Relaxed structures: PtBiSe

Films of PtBiSe with (001) faces were cut to different thicknesses. Each has the bulk's composition, and bare surfaces. The in-plane lattice was held at the bulk's, and all atoms relaxed.

PtBiSe (P213), relaxed in r2SCAN:
{"group": "P2_13", "cell": {"a": 6.505}, "sites": [["Bi", "4a", 0.128, 0.628, 0.872], ["Pt", "4a", 0.0102, 0.0102, 0.0102], ["Se", "4a", 0.1205, 0.8795, 0.3795]]}

The (001) surface of PtBiSe (P213), 6.4 Å film, relaxed in r2SCAN:
12
Lattice="6.5056 0 0 0 6.5056 0 0 0 17.9097" pbc="T T F"
Se 6.002 0.928 6.229
Bi 4.537 4.201 6.551
Pt 0.331 3.078 7.343
Pt 4.41 0.024 7.921
Se 2.879 2.325 7.885
Bi 0.769 5.708 8.052
Bi 5.736 2.455 9.858
Pt 2.096 3.277 9.989
Se 3.627 5.578 10.025
Pt 6.174 6.331 10.567
Bi 1.969 0.948 11.359
Se 0.504 4.181 11.681

The (001) surface of PtBiSe (P213), 6.4 Å film, relaxed in PBEsol:
12
Lattice="6.4459 0 0 0 6.4459 0 0 0 17.9097" pbc="T T F"
Se 5.953 0.875 6.397
Bi 4.666 4.204 6.58
Pt 0.428 2.995 7.534
Se 2.912 2.337 7.83
Pt 4.178 0.053 7.919
Bi 1.056 5.65 8.095
Bi 5.39 2.428 9.815
Pt 2.267 3.276 9.99
Se 3.534 5.56 10.079
Pt 6.017 6.218 10.376
Bi 1.78 0.981 11.329
Se 0.493 4.098 11.512

The (001) surface of PtBiSe (P213), 9.7 Å film, relaxed in r2SCAN:
18
Lattice="6.5056 0 0 0 6.5056 0 0 0 21.1326" pbc="T T F"
Bi 4.129 4.434 6.459
Se 5.622 1.134 6.646
Pt 6.484 3.419 7.41
Pt 3.42 0.322 7.566
Se 2.499 2.73 8.006
Bi 0.842 5.921 7.994
Bi 5.674 2.435 9.81
Se 4.08 5.71 9.846
Pt 3.191 3.345 10.528
Pt 6.443 6.414 10.604
Bi 2.421 0.818 11.322
Se 0.827 4.049 11.286
Se 5.752 0.523 13.127
Bi 4.095 3.838 13.139
Pt 0.167 2.931 13.566
Pt 3.231 6.34 13.722
Se 2.369 2.119 14.487
Bi 0.876 5.324 14.673

The (001) surface of PtBiSe (P213), 9.7 Å film, relaxed in PBEsol:
18
Lattice="6.4459 0 0 0 6.4459 0 0 0 21.1326" pbc="T T F"
Bi 4.122 4.44 6.497
Se 5.566 1.159 6.675
Pt 0.013 3.395 7.438
Pt 3.398 0.371 7.629
Se 2.47 2.735 8.022
Bi 0.839 5.892 8.034
Bi 5.597 2.398 9.804
Se 4.03 5.654 9.842
Pt 3.128 3.334 10.5
Pt 6.351 6.335 10.633
Bi 2.374 0.825 11.328
Se 0.807 4.014 11.291
Se 5.692 0.488 13.111
Bi 4.062 3.777 13.098
Pt 0.175 2.852 13.503
Pt 3.236 6.274 13.695
Se 2.344 2.064 14.458
Bi 0.899 5.228 14.635

The (001) surface of PtBiSe (P213), 12.9 Å film, relaxed in r2SCAN:
24
Lattice="6.5056 0 0 0 6.5056 0 0 0 24.3556" pbc="T T F"
Bi 4.162 4.289 6.425
Se 5.679 0.974 6.603
Pt 0.027 3.294 7.365
Pt 3.453 0.191 7.509
Se 2.544 2.585 7.978
Bi 0.873 5.782 7.997
Bi 5.689 2.313 9.76
Se 4.096 5.548 9.827
Pt 3.218 3.189 10.537
Pt 6.448 6.293 10.61
Bi 2.439 0.685 11.34
Se 0.799 3.891 11.393
Se 5.706 0.638 12.962
Bi 4.067 3.938 13.015
Pt 0.058 3.04 13.745
Pt 3.288 6.441 13.819
Se 2.41 2.295 14.529
Bi 0.817 5.565 14.596
Bi 5.632 2.53 16.359
Se 3.961 5.838 16.378
Pt 3.053 3.444 16.847
Pt 6.479 0.041 16.991
Se 0.827 4.226 17.753
Bi 2.343 1.036 17.93

The (001) surface of PtBiSe (P213), 12.9 Å film, relaxed in PBEsol:
24
Lattice="6.4459 0 0 0 6.4459 0 0 0 24.3556" pbc="T T F"
Bi 4.17 4.274 6.476
Se 5.641 0.979 6.639
Pt 0.073 3.246 7.407
Pt 3.452 0.221 7.585
Se 2.526 2.57 8.009
Bi 0.887 5.733 8.05
Bi 5.612 2.26 9.765
Se 4.057 5.489 9.831
Pt 3.15 3.167 10.519
Pt 6.376 6.204 10.648
Bi 2.41 0.678 11.367
Se 0.79 3.852 11.389
Se 5.656 0.629 12.967
Bi 4.036 3.901 12.989
Pt 0.07 2.981 13.708
Pt 3.296 6.39 13.837
Se 2.389 2.266 14.525
Bi 0.834 5.483 14.591
Bi 5.559 2.51 16.306
Se 3.919 5.793 16.346
Pt 2.994 3.444 16.771
Pt 6.373 0.023 16.948
Se 0.805 4.202 17.717
Bi 2.276 1.051 17.879
